Trigonal Rb4RhAuC4 from first principles

This crystal was built from Rb4CoAuC4 (P-3m1; itself made from Rb2PtC2 by substitution) by replacing Co by Rh.

How was it computed?
PBE: plane-wave DFT (Quantum ESPRESSO), gave the structure
MACE-MPA-0: machine-learned potential, relaxed for itself
PBEsol: plane-wave DFT (GPAW), at the PBE geometry

Computing times, on virtual CPUs of a shared server
Method | k-points | One run
PBE (Quantum ESPRESSO) | 6×6×3 | 4 min on 8 CPUs
PBEsol (GPAW) | 6×6×3 | not given
r2SCAN (VASP) | 6×6×3 | not given
MACE-MPA-0 | n/a | under 1 s on 1 CPU
One run is the wall time to compute the 10-atom cell from scratch, at fixed geometry with those k-points, plus any analysis of its bands, orbitals and charges, which differs between methods.

The formation energy's elemental references include diamond-cubic C.

Where are the atoms?
{"space_group": "P-3m1 (No. 164)", "abc_angstrom": [5.524, 5.524, 10.504], "angles": [90, 90, 120], "sites": [["C", "2c", 0, 0, 0.3116], ["C", "2c", 0, 0, 0.1899], ["Rh", "1b", 0, 0, 0.5], ["Rb", "2d", 0.3333, 0.6667, 0.1798], ["Rb", "2d", 0.6667, 0.3333, 0.3824], ["Au", "1a", 0, 0, 0]]}

What is known of its stability?
At 0 K, MACE-MPA-0 finds no imaginary vibration in a supercell of 40 atoms. In PBE it is unstable against its elements.

What does the calculation predict?
Property | Method and value
Band gap (eV) | PBE gives 0.64, PBEsol gives 0.63
Formation energy (eV/atom) | PBE gives 0.075, MACE-MPA-0 gives 0.008
Volume per atom (Å³) | PBE gives 27.76, MACE-MPA-0 gives 26.67
Bulk modulus (GPa) | MACE-MPA-0 gives 35
Harmonic-mean electron mass (m_e) | PBEsol gives 0.303

In PBE the gap is direct; the valence edge is mainly Rh d and C p; the conduction edge is mainly Rb s and C p.